Relaxed structures: GaAlAs2

Hydrostatic pressure was applied to GaAlAs2. The atoms and the lattice relaxed at each pressure.

GaAlAs2 (P-4m2), at 1 GPa, relaxed in PBEsol (VASP):
{"group": "P-4m2", "cell": {"a": 3.996, "c": 5.638}, "sites": [["Al", "1a", 0, 0, 0], ["As", "2g", 0, 0.5, 0.25], ["Ga", "1c", 0.5, 0.5, 0.5]]}

GaAlAs2 (P-4m2), at 2 GPa, relaxed in PBEsol (VASP):
{"group": "P-4m2", "cell": {"a": 3.979, "c": 5.613}, "sites": [["Al", "1a", 0, 0, 0], ["As", "2g", 0, 0.5, 0.25], ["Ga", "1c", 0.5, 0.5, 0.5]]}

GaAlAs2 (P-4m2), at 3 GPa, relaxed in PBEsol (VASP):
{"group": "P-4m2", "cell": {"a": 3.963, "c": 5.59}, "sites": [["Al", "1a", 0, 0, 0], ["As", "2g", 0, 0.5, 0.25], ["Ga", "1c", 0.5, 0.5, 0.5]]}

GaAlAs2 (P-4m2), at 3 GPa, relaxed in r2SCAN (GPAW):
{"group": "P-4m2", "cell": {"a": 3.972, "c": 5.604}, "sites": [["Al", "1a", 0, 0, 0], ["As", "2g", 0, 0.5, 0.2489], ["Ga", "1c", 0.5, 0.5, 0.5]]}
